Relaxed structures: Mg3HgSe4

In Mg3HgSe4, every Hg atom was replaced by Cd or Pb. Each began in the structure of Mg3HgSe4, and the atoms and the lattice relaxed within its symmetry.

Mg3HgSe4 (P-43m), relaxed in LDA (GPAW):
{"group": "P-43m", "cell": {"a": 5.917}, "sites": [["Hg", "1a", 0, 0, 0], ["Mg", "3c", 0, 0.5, 0.5], ["Se", "4e", 0.2568, 0.2568, 0.2568]]}

Mg3HgSe4 (P-43m), relaxed in rev-vdW-DF2 (CP2K):
{"group": "P-43m", "cell": {"a": 6.077}, "sites": [["Hg", "1a", 0, 0, 0], ["Mg", "3c", 0, 0.5, 0.5], ["Se", "4e", 0.2574, 0.2574, 0.2574]]}

Mg3CdSe4 (P-43m), relaxed in PBEsol (VASP):
{"group": "P-43m", "cell": {"a": 5.973}, "sites": [["Cd", "1a", 0, 0, 0], ["Mg", "3c", 0, 0.5, 0.5], ["Se", "4e", 0.2549, 0.2549, 0.2549]]}

Mg3CdSe4 (P-43m), relaxed in rev-vdW-DF2 (CP2K):
{"group": "P-43m", "cell": {"a": 6.062}, "sites": [["Cd", "1a", 0, 0, 0], ["Mg", "3c", 0, 0.5, 0.5], ["Se", "4e", 0.255, 0.255, 0.255]]}

Mg3PbSe4 (P-43m), relaxed in LDA (GPAW):
{"group": "P-43m", "cell": {"a": 6.079}, "sites": [["Mg", "3c", 0, 0.5, 0.5], ["Pb", "1a", 0, 0, 0], ["Se", "4e", 0.272, 0.272, 0.272]]}

Mg3PbSe4 (P-43m), relaxed in rev-vdW-DF2 (CP2K):
{"group": "P-43m", "cell": {"a": 6.253}, "sites": [["Mg", "3c", 0, 0.5, 0.5], ["Pb", "1a", 0, 0, 0], ["Se", "4e", 0.2718, 0.2718, 0.2718]]}

Mg3PbSe4 (P-43m), held on the lattice of Mg3HgSe4, relaxed in PBEsol (VASP):
{"group": "P-43m", "cell": {"a": 5.985}, "sites": [["Mg", "3c", 0, 0.5, 0.5], ["Pb", "1a", 0, 0, 0], ["Se", "4e", 0.2732, 0.2732, 0.2732]]}

Mg3PbSe4 (P-43m), held on the lattice of Mg3HgSe4, relaxed in rev-vdW-DF2 (CP2K):
{"group": "P-43m", "cell": {"a": 6.077}, "sites": [["Mg", "3c", 0, 0.5, 0.5], ["Pb", "1a", 0, 0, 0], ["Se", "4e", 0.2732, 0.2732, 0.2732]]}
